Ca3In3CdPb (R-3m)

Ca3In3CdPb was derived from Ca3Pb (Pm-3m) by making a 1 + 1 superlattice of Ca and La (111) planes, then replacing 50% of the Pb by Cd in an ordered pattern, then replacing La by In.

The DFT code relaxed the cell in PBEsol, with the DFT code's soft PAW datasets, plane waves to 420 eV, Gaussian smearing of 0.1 eV. A copy was also relaxed with the machine-learned potential MACE-MPA-0.

Computing times, on virtual CPUs of a shared Intel Xeon (Granite Rapids) server
Method | k-points | One run
PBEsol | 6×6×6 | 26 s on 1 CPU
MACE-MPA-0 | n/a | under 1 s on 1 CPU
One run is the wall time to compute the 8-atom cell from scratch, at fixed geometry with those k-points, plus any analysis of its bands, orbitals and charges, which differs between methods.

A machine-learned potential finds that this structure, once disturbed, distorts and gains at least 94 meV per atom. The density of states is a broadened average over interpolated bands, and can be 20% or more from the value at the Fermi level itself.

The crystal is trigonal (R-3m). Its primitive cell in JSON:
{"lattice_angstrom": [[0.0, 4.0112, 5.2649], [-3.4738, -2.0056, 5.2649], [3.4738, -2.0056, 5.2649]], "species": ["In", "In", "In", "Ca", "Ca", "Ca", "Cd", "Pb"], "fractional": [[0.5, 0.0, 0.5], [0.5, 0.5, 0.0], [0.0, 0.5, 0.5], [0.0, 0.5, 0.0], [0.0, 0.0, 0.5], [0.5, 0.0, 0.0], [0.0, 0.0, 0.0], [0.5, 0.5, 0.5]]}

Formation energy (eV/atom): PBEsol gives −0.248, MACE-MPA-0 gives −0.247
Volume per atom (Å³): PBEsol gives 27.51, MACE-MPA-0 gives 29.10
Bulk modulus (GPa): MACE-MPA-0 gives 29
Density of states at E_F (states/eV per atom): PBEsol gives 0.58

It has no band gap in PBEsol.

At 0 K, MACE-MPA-0 finds a vibration that is very soft or unstable.